Orthorhombic CrNi3Al2 from first principles

This crystal was built from CrRu3Al2 (Cmmm) by replacing Ru by Ni.

How was it computed?
VASP relaxed the cell in PBEsol, with PBE PAW potentials (Al, Cr_pv, Ni), a 500 eV cutoff, Gaussian smearing of 0.1 eV. A copy was also relaxed with the machine-learned potential SevenNet-0.

Computing times, on virtual CPUs of a shared Intel Xeon server
Method | k-points | One run
PBEsol (VASP) | 9×9×12 | not given
SevenNet-0 | n/a | under 1 s on 1 CPU
PBEsol+DMFT (w2dynamics) | 12×10×10 | 20 min on 8 CPUs
One run is the wall time to compute the 6-atom cell from scratch, at fixed geometry with those k-points, plus any analysis of its bands, orbitals and charges, which differs between methods. DMFT's k-points and times are for primitive cells, which can have fewer atoms, and one run covers its bands and all the iterations of its loop.

The anisotropy is the energy with the spins across an axis, as a mean over such directions, less that with them along it. Here that axis is the orthorhombic axis of 12.19 Å. It is the spin-orbit part alone, with no dipolar or shape energy, for a perfectly ordered crystal at 0 K, from the magnetic force theorem on a finer k-mesh than the one listed (in the first method, 17×17×23). In tests on 17 metals, PBEsol gave the measured sign for 16, but came within a factor of two for only 10. Bulk CrNi3Al2 was computed with parallel spins. At its relaxed geometry under PBEsol, one antiparallel start ends within 15 meV per magnetic atom, so the true order is left open.

Where are the atoms?
data_CrNi3Al2
_symmetry_space_group_name_H-M 'Cmmm'
_symmetry_Int_Tables_number 65
_cell_length_a 4.058
_cell_length_b 12.189
_cell_length_c 2.843
_cell_angle_alpha 90
_cell_angle_beta 90
_cell_angle_gamma 90
loop_
_atom_site_label
_atom_site_fract_x
_atom_site_fract_y
_atom_site_fract_z
Al1 0 0.3363 0
Cr1 0 0 0
Ni1 0 0.5 0.5
Ni2 0 0.168 0.5

What is known of its stability?
At 0 K, SevenNet-0 finds it unstable against strain.

What does the calculation predict?
Property | Method and value
Formation energy (eV/atom) | PBEsol gives −0.367, SevenNet-0 gives −0.376
Spin moment per atom (μB) | PBEsol gives 0.54
Volume per atom (Å³) | PBEsol gives 11.72, SevenNet-0 gives 11.99
Magnetocrystalline anisotropy (positive for an easy axis), in meV/atom | PBEsol gives 0.003

It has no band gap in PBEsol, and the states at the Fermi level are mainly Ni d and Cr d. Dynamical mean-field theory (PBEsol+DMFT in w2dynamics; U = 4.5 eV and J = 0.7 eV on Cr d; U = 8.5 eV and J = 0.93 eV on Ni d) describes the paramagnet at 600 K. Such results depend on U and J. The paramagnet is a bad metal, in which d electrons of Cr scatter too strongly to form quasiparticles, so it has no mass enhancement. It has unscreened d moments of up to 3.5 μB.